Relaxed structures: ZnIn2PbO6

In ZnIn2PbO6, every In atom was replaced by Al, Sc or Ga. Each began in the structure of ZnIn2PbO6, and the atoms and the lattice relaxed within its symmetry.

ZnSc2PbO6 (P-6m2), held on the lattice of ZnIn2PbO6, relaxed in PBE:
{"group": "P-6m2", "cell": {"a": 3.657, "c": 11.861}, "sites": [["O", "1a", 0, 0, 0], ["O", "1b", 0, 0, 0.5], ["O", "2h", "1/3", "2/3", 0.1796], ["O", "2i", "2/3", "1/3", 0.3266], ["Pb", "1c", "1/3", "2/3", 0], ["Sc", "2g", 0, 0, 0.2862], ["Zn", "1f", "2/3", "1/3", 0.5]]}
